Relaxed structures from a DFT study of H on N's site in Si3N4 (P63/m)

They can include metastable forms and reference structures, such as a clean host or a free molecule. Learned potentials proposed many of the starting structures, and made any amorphous part.

A periodic cell (HN47Si36, charge -4), relaxed in DD-RSH-CAM:
84
Lattice="3.8028 -6.5866 5.8122 -7.6055 0 5.8122 -3.8028 -6.5866 -5.8122" pbc="T T T"
N -2.819 -8.739 -2.181
N -6.242 -6.373 -2.196
N -2.417 -4.646 -2.186
N -1.043 -11.034 -0.771
N -5.238 -8.554 -0.768
N -8.994 -6.822 -0.755
Si -6.222 -5.406 -0.753
N -4.798 -4.424 -0.759
Si -3.627 -9.234 -0.706
N -1.354 -6.83 -0.709
Si -1.575 -5.131 -0.734
N -1.376 -1.925 -0.745
Si -0.155 -10.144 0.696
N -7.611 -8.767 0.697
N -2.95 -8.664 0.708
Si -6.02 -8.09 0.714
Si -8.995 -7.734 0.725
N -6.194 -6.362 0.708
N -2.413 -4.612 0.71
Si -3.998 -3.917 0.685
N -3.808 -2.195 0.739
Si -2.228 -1.492 0.697
Si -1.056 -7.974 0.798
H 0.529 -9.412 1.848
Si -3.621 -9.233 2.133
Si -9.216 -5.099 2.146
N -4.807 -4.409 2.148
Si -2.425 -11.987 2.153
Si -5.408 -11.651 2.178
N -3.834 -10.973 2.166
N -1.038 -11.049 2.172
N -5.228 -8.549 2.176
N -8.987 -6.828 2.197
N -1.467 -6.772 2.223
Si -6.229 -5.411 2.167
Si -1.585 -5.095 2.171
N -7.611 -4.388 2.169
N -0.004 -4.369 2.167
Si 0.198 -2.663 2.177
N -1.386 -1.937 2.155
Si -0.198 -10.484 3.543
N -6.231 -11.225 3.631
N -7.596 -8.77 3.612
N -2.778 -8.792 3.598
Si 1.571 -8.074 3.583
Si -1.4 -7.742 3.611
N 1.373 -6.357 3.595
N -6.181 -6.341 3.617
N -2.427 -4.58 3.622
Si -4.005 -3.889 3.598
N -6.59 -2.187 3.62
N -3.816 -2.182 3.574
Si -2.239 -1.496 3.602
Si -5.2 -1.163 3.611
Si -7.812 -10.486 3.681
Si -6.008 -8.08 3.653
Si -8.98 -7.756 3.673
N -0.013 -8.758 3.781
Si -3.619 -9.24 5.05
N -5.11 -8.468 5.031
N -4.812 -4.336 5.044
Si -5.405 -11.673 5.106
N -3.805 -10.974 5.067
N -1.463 -6.791 5.089
Si -6.194 -5.4 5.092
Si 1.379 -5.402 5.051
Si -1.605 -5.066 5.074
N -7.609 -4.376 5.068
N -0.033 -4.383 5.064
Si -7.42 -2.667 5.068
N -6.236 -11.38 6.527
N -2.775 -8.794 6.522
Si -6.307 -8.222 6.526
Si -1.4 -7.753 6.522
N 1.347 -6.371 6.512
N -6.024 -6.263 6.51
N -2.445 -4.615 6.531
Si -4.022 -3.896 6.533
N -6.604 -2.16 6.527
Si -6.192 -5.405 7.945
Si -3.634 -9.248 7.968
N -5.148 -8.494 7.992
N -1.442 -6.799 7.974
N -4.808 -4.345 8.001

A periodic cell (HN47Si36, charge -1, net moment 1 μB), relaxed in HSE06:
84
Lattice="3.8028 -6.5866 5.8122 -7.6055 0 5.8122 -3.8028 -6.5866 -5.8122" pbc="T T T"
N -2.812 -8.764 -2.164
N -6.174 -6.38 -2.198
N -2.401 -4.574 -2.211
Si -1.399 -7.757 -2.137
N -5.247 -8.589 -0.751
N -4.791 -4.409 -0.751
N -0.983 -11.021 -0.706
Si -3.661 -9.264 -0.73
N -8.958 -6.841 -0.747
N -1.53 -6.733 -0.749
Si -6.19 -5.44 -0.738
Si -1.593 -5.015 -0.744
N -1.372 -1.966 -0.741
H -0.671 -8.704 0.644
Si -0.044 -10.437 0.719
N -7.609 -8.797 0.744
N -3.03 -8.641 0.734
Si -6.024 -8.121 0.735
Si -8.98 -7.755 0.733
Si -1.63 -7.633 0.718
N -6.156 -6.392 0.722
N -2.412 -4.568 0.722
Si -4.009 -3.9 0.712
N -3.797 -2.187 0.69
Si -2.205 -1.512 0.708
Si -2.386 -11.998 2.161
Si -5.387 -11.667 2.182
N -3.797 -10.984 2.175
N -0.984 -10.994 2.152
Si -3.662 -9.262 2.198
N -5.256 -8.595 2.22
N -8.968 -6.841 2.213
N -1.515 -6.745 2.193
Si -6.199 -5.45 2.186
Si 1.405 -5.439 2.162
Si -9.159 -5.117 2.18
Si -1.589 -5.024 2.183
N -7.577 -4.416 2.18
N -4.798 -4.425 2.171
N 0.013 -4.389 2.183
Si -7.382 -2.694 2.177
Si 0.212 -2.675 2.18
N -1.376 -1.973 2.164
N 0 -8.759 3.536
N -6.212 -11.23 3.643
Si -0.195 -10.485 3.587
N -2.788 -8.779 3.62
Si 1.61 -8.095 3.598
Si -1.402 -7.739 3.604
N -6.183 -6.383 3.648
N 1.409 -6.373 3.63
N -2.414 -4.585 3.644
Si -4.007 -3.913 3.631
N -6.568 -2.199 3.633
N -3.804 -2.205 3.584
Si -2.227 -1.519 3.607
Si -5.177 -1.178 3.614
Si -7.799 -10.513 3.673
Si -6.024 -8.111 3.693
N -7.618 -8.786 3.778
Si -5.352 -11.71 5.082
N -3.772 -11.001 5.08
Si -3.586 -9.278 5.087
N -5.144 -8.574 5.092
N -1.423 -6.801 5.07
Si -6.206 -5.444 5.117
Si 1.411 -5.421 5.086
Si -1.586 -5.073 5.086
N -7.593 -4.389 5.086
N -4.81 -4.4 5.083
N 0.004 -4.398 5.093
Si -7.39 -2.676 5.08
N -6.189 -11.425 6.535
N -2.753 -8.8 6.536
Si -1.382 -7.748 6.522
N -6.138 -6.379 6.546
N 1.407 -6.38 6.534
N -2.423 -4.632 6.542
Si -4.008 -3.925 6.549
N -6.593 -2.166 6.539
Si -6.135 -8.264 6.556
N -5.126 -8.556 8.005
N -1.411 -6.805 7.979
N -4.805 -4.391 8.015

A periodic cell (HN47Si36, charge +1, net moment 1 μB), relaxed in HSE06:
84
Lattice="3.8028 -6.5866 5.8122 -7.6055 0 5.8122 -3.8028 -6.5866 -5.8122" pbc="T T T"
N -2.799 -8.762 -2.176
N -6.22 -6.377 -2.176
N -2.433 -4.626 -2.17
N -1.054 -11.011 -0.746
Si -3.644 -9.273 -0.748
N -5.21 -8.557 -0.735
N -9.036 -6.768 -0.716
N -1.402 -6.81 -0.71
Si -6.235 -5.431 -0.725
Si -1.589 -5.063 -0.718
N -4.835 -4.401 -0.734
N -1.377 -1.958 -0.736
Si -0.304 -10.598 0.728
N -7.617 -8.763 0.745
N -2.879 -8.76 0.722
H 0.388 -8.552 0.724
Si -6.026 -8.097 0.727
Si -9.001 -7.73 0.729
Si -1.525 -7.74 0.723
N -6.199 -6.375 0.727
N -2.439 -4.63 0.724
Si -4.022 -3.913 0.719
N -3.798 -2.2 0.698
Si -2.214 -1.518 0.717
Si -2.474 -12.034 2.183
Si -5.425 -11.659 2.173
N -3.835 -10.981 2.181
N -1.049 -11.025 2.198
Si -3.638 -9.273 2.195
N -5.207 -8.551 2.192
N -9.031 -6.779 2.183
N -1.391 -6.816 2.158
Si -6.229 -5.425 2.174
Si 1.386 -5.387 2.187
Si -1.594 -5.067 2.169
Si -9.204 -5.049 2.186
N -7.613 -4.386 2.174
N -4.835 -4.394 2.171
N -0.011 -4.38 2.178
Si -7.351 -2.682 2.187
Si 0.199 -2.662 2.174
N -1.384 -1.961 2.174
N 0.022 -8.793 3.528
N -6.244 -11.192 3.633
Si -7.818 -10.481 3.637
Si -0.212 -10.508 3.634
N -2.763 -8.789 3.613
Si -6.013 -8.077 3.648
Si 1.609 -8.09 3.619
Si -1.37 -7.763 3.616
Si -9.004 -7.741 3.634
N -6.206 -6.359 3.635
N 1.39 -6.37 3.619
N -2.444 -4.638 3.616
Si -4.018 -3.897 3.618
N -6.564 -2.184 3.643
N -3.808 -2.184 3.62
Si -2.226 -1.511 3.623
Si -5.184 -1.141 3.64
N -7.606 -8.765 3.736
Si -5.406 -11.629 5.083
N -3.812 -10.971 5.091
Si -3.551 -9.268 5.081
N -5.103 -8.498 5.064
N -1.403 -6.808 5.066
Si -6.214 -5.384 5.069
Si 1.33 -5.444 5.079
Si -1.622 -5.083 5.077
N -7.614 -4.381 5.086
N -4.823 -4.368 5.073
N -0.034 -4.396 5.077
Si -7.396 -2.663 5.083
N -6.268 -11.133 6.543
N -2.757 -8.773 6.537
Si -5.791 -7.967 6.537
Si -1.368 -7.74 6.533
N 1.384 -6.38 6.535
N -6.113 -6.296 6.535
N -2.455 -4.629 6.53
Si -4.024 -3.891 6.535
N -6.598 -2.166 6.538
N -5.1 -8.5 8.007
N -1.417 -6.792 7.988
N -4.829 -4.361 8.003

A periodic cell (HN47Si36, charge -1, net moment 1 μB), relaxed in DD-RSH-CAM:
84
Lattice="3.8028 -6.5866 5.8122 -7.6055 0 5.8122 -3.8028 -6.5866 -5.8122" pbc="T T T"
N -2.816 -8.765 -2.162
N -6.176 -6.375 -2.196
N -2.399 -4.579 -2.212
Si -1.402 -7.761 -2.135
N -4.786 -4.407 -0.75
N -0.978 -11.028 -0.709
Si -3.669 -9.264 -0.729
N -5.252 -8.584 -0.749
N -8.96 -6.847 -0.746
N -1.532 -6.734 -0.75
Si -6.187 -5.435 -0.737
Si -1.591 -5.019 -0.747
N -1.375 -1.962 -0.74
H -0.692 -8.714 0.615
Si -0.041 -10.457 0.72
N -7.611 -8.796 0.743
N -3.04 -8.643 0.734
Si -6.028 -8.114 0.736
Si -8.984 -7.759 0.735
Si -1.643 -7.636 0.714
N -6.156 -6.386 0.723
N -2.407 -4.574 0.722
Si -4.001 -3.902 0.712
N -3.797 -2.188 0.692
Si -2.208 -1.507 0.708
Si -2.388 -11.995 2.162
Si -5.386 -11.674 2.182
N -3.8 -10.984 2.176
N -0.983 -10.998 2.156
Si -3.67 -9.261 2.197
N -5.26 -8.59 2.22
N -8.97 -6.846 2.214
N -1.516 -6.749 2.19
Si -6.194 -5.444 2.187
Si 1.408 -5.431 2.163
Si -9.154 -5.123 2.181
Si -1.586 -5.029 2.184
N -7.574 -4.416 2.182
N -4.792 -4.422 2.17
N 0.012 -4.386 2.184
Si -7.383 -2.694 2.178
Si 0.205 -2.673 2.182
N -1.381 -1.969 2.164
N 0 -8.759 3.542
N -6.206 -11.234 3.644
Si -0.19 -10.485 3.587
N -2.793 -8.779 3.618
Si 1.608 -8.09 3.6
Si -1.404 -7.743 3.602
N -6.18 -6.377 3.65
N 1.41 -6.368 3.628
N -2.412 -4.59 3.644
Si -4.001 -3.912 3.631
N -6.571 -2.2 3.634
N -3.803 -2.205 3.586
Si -2.23 -1.514 3.609
Si -5.179 -1.182 3.615
Si -7.791 -10.513 3.674
Si -6.027 -8.105 3.692
N -7.618 -8.786 3.771
Si -5.349 -11.717 5.083
N -3.771 -11.002 5.079
Si -3.589 -9.279 5.084
N -5.143 -8.569 5.087
N -1.424 -6.807 5.068
Si -6.201 -5.434 5.117
Si 1.411 -5.418 5.085
Si -1.585 -5.08 5.086
N -7.594 -4.386 5.086
N -4.804 -4.395 5.084
N 0.003 -4.398 5.093
Si -7.395 -2.673 5.081
N -6.179 -11.427 6.537
N -2.759 -8.801 6.534
Si -1.385 -7.753 6.522
N -6.13 -6.364 6.546
N 1.407 -6.376 6.534
N -2.419 -4.635 6.542
N -6.597 -2.169 6.542
Si -6.121 -8.252 6.557
Si -4.001 -3.924 6.551
N -5.125 -8.554 8.011
N -1.411 -6.812 7.979
N -4.799 -4.387 8.017

A periodic cell (HN47Si36, charge +1, net moment 1 μB), relaxed in DD-RSH-CAM:
84
Lattice="3.8028 -6.5866 5.8122 -7.6055 0 5.8122 -3.8028 -6.5866 -5.8122" pbc="T T T"
N -2.805 -8.764 -2.174
N -6.22 -6.374 -2.175
N -2.427 -4.625 -2.174
N -1.047 -11.018 -0.747
Si -3.653 -9.273 -0.748
N -5.216 -8.553 -0.736
N -9.033 -6.776 -0.718
N -1.414 -6.81 -0.711
Si -6.23 -5.428 -0.724
Si -1.586 -5.062 -0.721
N -4.827 -4.401 -0.736
N -1.381 -1.953 -0.737
Si -0.293 -10.624 0.727
N -7.618 -8.763 0.745
N -2.891 -8.758 0.723
H 0.398 -8.545 0.725
Si -6.03 -8.093 0.729
Si -9.003 -7.735 0.729
Si -1.548 -7.731 0.723
N -6.196 -6.371 0.728
N -2.432 -4.63 0.723
Si -4.015 -3.913 0.718
N -3.8 -2.199 0.698
Si -2.218 -1.514 0.716
Si -2.472 -12.031 2.185
Si -5.421 -11.665 2.173
N -3.835 -10.981 2.181
N -1.042 -11.032 2.198
Si -3.647 -9.273 2.196
N -5.213 -8.547 2.196
N -9.03 -6.787 2.185
N -1.403 -6.816 2.159
Si -6.223 -5.42 2.175
Si 1.39 -5.38 2.187
Si -9.197 -5.057 2.187
Si -1.591 -5.066 2.171
N -7.611 -4.387 2.175
N -4.827 -4.393 2.17
N -0.01 -4.378 2.177
Si -7.358 -2.681 2.187
Si 0.193 -2.659 2.174
N -1.388 -1.957 2.173
N 0.019 -8.792 3.532
N -6.238 -11.198 3.634
Si -7.809 -10.481 3.638
Si -0.206 -10.507 3.632
N -2.769 -8.793 3.612
Si 1.605 -8.085 3.616
Si -1.375 -7.767 3.614
Si -9.008 -7.747 3.637
N -6.203 -6.354 3.637
N 1.389 -6.365 3.617
N -2.439 -4.637 3.617
Si -4.012 -3.897 3.619
N -6.568 -2.186 3.642
N -3.809 -2.184 3.618
Si -2.23 -1.507 3.623
Si -5.186 -1.147 3.638
N -7.608 -8.766 3.735
Si -6.017 -8.072 3.652
Si -5.399 -11.638 5.082
N -3.809 -10.972 5.09
Si -3.558 -9.268 5.08
N -5.104 -8.492 5.066
N -1.407 -6.813 5.064
Si -6.209 -5.377 5.07
Si 1.331 -5.441 5.077
Si -1.619 -5.088 5.077
N -7.613 -4.379 5.086
N -4.817 -4.365 5.073
N -0.034 -4.396 5.077
Si -7.402 -2.661 5.082
N -6.262 -11.154 6.543
N -2.763 -8.775 6.537
Si -5.794 -7.959 6.537
Si -1.373 -7.745 6.531
N 1.385 -6.375 6.535
N -6.106 -6.287 6.535
N -2.45 -4.633 6.531
Si -4.017 -3.891 6.537
N -6.603 -2.166 6.538
N -5.101 -8.493 8.006
N -1.419 -6.798 7.987
N -4.822 -4.359 8.006

A periodic cell (HN47Si36, charge +1, atomic moments summing to 0.5 μB), relaxed in r2SCAN:
84
Lattice="3.8028 -6.5866 5.8122 -7.6055 0 5.8122 -3.8028 -6.5866 -5.8122" pbc="T T T"
N -2.769 -8.756 -2.179
N -6.213 -6.394 -2.168
N -2.411 -4.604 -2.192
N -1.005 -11.09 -0.747
Si -3.568 -9.261 -0.729
N -5.149 -8.549 -0.718
N -8.977 -6.811 -0.74
N -1.406 -6.756 -0.738
Si -6.211 -5.436 -0.726
Si -1.576 -5.02 -0.735
N -4.807 -4.415 -0.739
N -1.393 -1.968 -0.748
Si -0.198 -10.753 0.724
H 0.006 -9.231 0.724
N -7.584 -8.78 0.746
N -2.708 -8.768 0.731
Si -5.996 -8.101 0.73
Si -8.964 -7.742 0.722
Si -1.416 -7.621 0.733
N -6.181 -6.378 0.728
N -2.411 -4.595 0.723
Si -4.009 -3.913 0.717
N -3.807 -2.2 0.696
Si -2.217 -1.528 0.719
Si -2.45 -12.055 2.186
Si -5.386 -11.652 2.175
N -1.01 -11.094 2.19
N -3.793 -10.972 2.174
Si -3.575 -9.262 2.187
N -5.16 -8.548 2.186
N -8.97 -6.813 2.193
N -1.42 -6.751 2.2
Si -6.206 -5.426 2.174
Si 1.394 -5.385 2.194
Si -9.162 -5.097 2.191
Si -1.578 -5.015 2.186
N -7.592 -4.388 2.178
N -4.807 -4.408 2.175
N 0.014 -4.358 2.178
Si -7.395 -2.675 2.172
Si 0.22 -2.643 2.172
N -1.372 -1.963 2.174
N -0.022 -8.793 3.53
N -6.206 -11.206 3.636
Si -7.789 -10.514 3.648
Si -0.205 -10.52 3.614
N -2.792 -8.753 3.644
Si -6.009 -8.093 3.638
Si 1.569 -8.108 3.611
Si -8.973 -7.746 3.642
Si -1.392 -7.736 3.633
N -6.186 -6.369 3.635
N 1.379 -6.389 3.607
N -2.413 -4.595 3.637
Si -3.999 -3.904 3.625
N -3.789 -2.197 3.619
N -6.596 -2.148 3.616
Si -2.2 -1.524 3.637
Si -5.168 -1.158 3.617
N -7.595 -8.79 3.736
Si -5.359 -11.686 5.071
N -3.788 -10.977 5.087
Si -3.591 -9.268 5.096
N -5.196 -8.556 5.103
N -1.397 -6.789 5.08
Si 1.355 -5.463 5.073
Si -6.21 -5.38 5.062
Si -1.583 -5.06 5.085
N -7.594 -4.357 5.079
N -4.805 -4.384 5.08
N 0.011 -4.385 5.09
Si -7.395 -2.638 5.075
N -6.197 -11.315 6.537
N -2.792 -8.745 6.538
Si -5.952 -7.986 6.532
Si -1.377 -7.737 6.534
N 1.389 -6.394 6.532
N -6.144 -6.299 6.533
N -2.418 -4.619 6.537
Si -3.994 -3.905 6.54
N -6.584 -2.145 6.529
N -5.207 -8.563 7.964
N -1.391 -6.788 7.983
N -4.801 -4.387 8.004

A periodic cell (HN47Si36, charge -1, atomic moments summing to 0.5 μB), relaxed in r2SCAN:
84
Lattice="3.8028 -6.5866 5.8122 -7.6055 0 5.8122 -3.8028 -6.5866 -5.8122" pbc="T T T"
N -2.785 -8.753 -2.163
N -6.216 -6.37 -2.174
N -2.432 -4.652 -2.159
N -1.037 -11.059 -0.743
Si -3.582 -9.24 -0.694
N -5.183 -8.544 -0.727
N -8.976 -6.828 -0.731
N -1.377 -6.801 -0.684
Si -6.239 -5.415 -0.723
Si -1.583 -5.093 -0.705
N -4.824 -4.41 -0.729
N -1.403 -1.954 -0.746
Si -0.181 -10.562 0.691
N -7.592 -8.777 0.744
N -2.778 -8.725 0.737
Si -6.007 -8.089 0.732
Si -8.979 -7.747 0.746
N -6.203 -6.365 0.729
N -2.423 -4.61 0.739
Si -4.011 -3.916 0.722
N -3.815 -2.197 0.711
Si -2.226 -1.514 0.719
Si -1.146 -7.839 0.778
Si -2.431 -12.013 2.177
Si -5.392 -11.651 2.196
N -3.807 -10.965 2.186
N -1.007 -11.04 2.181
Si -3.585 -9.239 2.167
N -5.183 -8.536 2.188
N -8.951 -6.846 2.229
N -1.404 -6.781 2.201
Si -6.237 -5.407 2.18
Si 1.402 -5.384 2.183
Si -9.198 -5.136 2.211
Si -1.584 -5.074 2.19
N -7.63 -4.385 2.184
N -4.825 -4.398 2.176
N -0.001 -4.365 2.191
Si 0.208 -2.652 2.191
N -1.38 -1.948 2.177
Si -0.208 -10.522 3.621
N -2.782 -8.773 3.635
N -0.02 -8.797 3.594
Si 1.563 -8.103 3.593
Si -1.396 -7.739 3.626
N 1.387 -6.38 3.612
N -6.196 -6.34 3.634
N -2.429 -4.609 3.641
Si -4.005 -3.9 3.623
N -3.805 -2.189 3.608
N -6.632 -2.148 3.613
Si -2.218 -1.505 3.634
Si -5.197 -1.165 3.623
N -6.221 -11.223 3.662
Si -7.795 -10.496 3.675
N -7.58 -8.78 3.732
Si -5.994 -8.063 3.651
Si -8.971 -7.753 3.696
Si -5.393 -11.699 5.121
N -3.822 -10.962 5.105
Si -3.618 -9.233 5.086
N -5.131 -8.434 5.081
N -1.416 -6.796 5.09
Si -6.207 -5.377 5.087
Si 1.351 -5.442 5.073
Si -1.596 -5.067 5.093
N -7.612 -4.364 5.09
N -0.012 -4.381 5.092
N -4.814 -4.349 5.078
Si -7.42 -2.65 5.08
H -6.912 -9.479 5.908
N -2.799 -8.761 6.547
Si -6.188 -8.03 6.488
Si -1.398 -7.744 6.542
N 1.378 -6.381 6.535
N -6.075 -6.264 6.54
N -6.601 -2.151 6.538
N -6.265 -11.458 6.588
N -2.431 -4.623 6.552
Si -4.005 -3.901 6.552
N -5.269 -8.575 7.934
Si -3.661 -9.247 7.971
N -1.413 -6.791 7.992
N -4.806 -4.355 8.023
